Relaxed structures: Ni3Cu3Sn2

In Ni3Cu3Sn2, every Ni atom was replaced by Pd or Ag. Each began in the structure of Ni3Cu3Sn2, and the atoms and the lattice relaxed within its symmetry.

Ni3Cu3Sn2 (P-6m2), relaxed in AM05 (VASP):
{"group": "P-6m2", "cell": {"a": 5.336, "c": 4.222}, "sites": [["Cu", "3k", 0.3559, 0.178, 0.5], ["Ni", "3j", 0.5039, 0.0079, 0], ["Sn", "1a", 0, 0, 0], ["Sn", "1d", "1/3", "2/3", 0.5]]}

Ni3Cu3Sn2 (P-6m2), relaxed in r2SCAN (our DFT code):
{"group": "P-6m2", "cell": {"a": 5.361, "c": 4.241}, "sites": [["Cu", "3k", 0.357, 0.1785, 0.5], ["Ni", "3j", 0.504, 0.008, 0], ["Sn", "1a", 0, 0, 0], ["Sn", "1d", "1/3", "2/3", 0.5]]}

Ni3Cu3Sn2 (P-6m2), relaxed in PBE (CP2K):
{"group": "P-6m2", "cell": {"a": 5.497, "c": 4.308}, "sites": [["Cu", "3k", 0.3601, 0.18, 0.5], ["Ni", "3j", 0.5056, 0.0112, 0], ["Sn", "1a", 0, 0, 0], ["Sn", "1d", "1/3", "2/3", 0.5]]}

Pd3Cu3Sn2 (P-6m2), relaxed in AM05 (VASP):
{"group": "P-6m2", "cell": {"a": 5.609, "c": 4.359}, "sites": [["Cu", "3k", 0.3525, 0.1763, 0.5], ["Pd", "3j", 0.5021, 0.0043, 0], ["Sn", "1a", 0, 0, 0], ["Sn", "1d", "1/3", "2/3", 0.5]]}

Pd3Cu3Sn2 (P-6m2), relaxed in r2SCAN (our DFT code):
{"group": "P-6m2", "cell": {"a": 5.659, "c": 4.374}, "sites": [["Cu", "3k", 0.3541, 0.177, 0.5], ["Pd", "3j", 0.5021, 0.0042, 0], ["Sn", "1a", 0, 0, 0], ["Sn", "1d", "1/3", "2/3", 0.5]]}

Pd3Cu3Sn2 (P-6m2), relaxed in PBE (CP2K):
{"group": "P-6m2", "cell": {"a": 5.774, "c": 4.451}, "sites": [["Cu", "3k", 0.3602, 0.1801, 0.5], ["Pd", "3j", 0.5027, 0.0054, 0], ["Sn", "1a", 0, 0, 0], ["Sn", "1d", "1/3", "2/3", 0.5]]}

Ag3Cu3Sn2 (P-6m2), relaxed in AM05 (VASP):
{"group": "P-6m2", "cell": {"a": 5.772, "c": 4.468}, "sites": [["Ag", "3j", 0.506, 0.012, 0], ["Cu", "3k", 0.3426, 0.1713, 0.5], ["Sn", "1a", 0, 0, 0], ["Sn", "1d", "1/3", "2/3", 0.5]]}

Ag3Cu3Sn2 (P-6m2), relaxed in PBE (CP2K):
{"group": "P-6m2", "cell": {"a": 5.957, "c": 4.584}, "sites": [["Ag", "3j", 0.5068, 0.0136, 0], ["Cu", "3k", 0.3547, 0.1773, 0.5], ["Sn", "1a", 0, 0, 0], ["Sn", "1d", "1/3", "2/3", 0.5]]}

Pd3Cu3Sn2 (P-6m2), held on the lattice of Ni3Cu3Sn2, relaxed in PBEsol (our DFT code):
{"group": "P-6m2", "cell": {"a": 5.342, "c": 4.221}, "sites": [["Cu", "3k", 0.3434, 0.1717, 0.5], ["Pd", "3j", 0.5024, 0.0049, 0], ["Sn", "1a", 0, 0, 0], ["Sn", "1d", "1/3", "2/3", 0.5]]}

Pd3Cu3Sn2 (P-6m2), held on the lattice of Ni3Cu3Sn2, relaxed in AM05 (VASP):
{"group": "P-6m2", "cell": {"a": 5.336, "c": 4.222}, "sites": [["Cu", "3k", 0.3435, 0.1717, 0.5], ["Pd", "3j", 0.5024, 0.0048, 0], ["Sn", "1a", 0, 0, 0], ["Sn", "1d", "1/3", "2/3", 0.5]]}

Pd3Cu3Sn2 (P-6m2), held on the lattice of Ni3Cu3Sn2, relaxed in r2SCAN (our DFT code):
{"group": "P-6m2", "cell": {"a": 5.361, "c": 4.241}, "sites": [["Cu", "3k", 0.3431, 0.1716, 0.5], ["Pd", "3j", 0.5024, 0.0047, 0], ["Sn", "1a", 0, 0, 0], ["Sn", "1d", "1/3", "2/3", 0.5]]}

Pd3Cu3Sn2 (P-6m2), held on the lattice of Ni3Cu3Sn2, relaxed in PBE (CP2K):
{"group": "P-6m2", "cell": {"a": 5.497, "c": 4.308}, "sites": [["Cu", "3k", 0.3479, 0.1739, 0.5], ["Pd", "3j", 0.5028, 0.0056, 0], ["Sn", "1a", 0, 0, 0], ["Sn", "1d", "1/3", "2/3", 0.5]]}
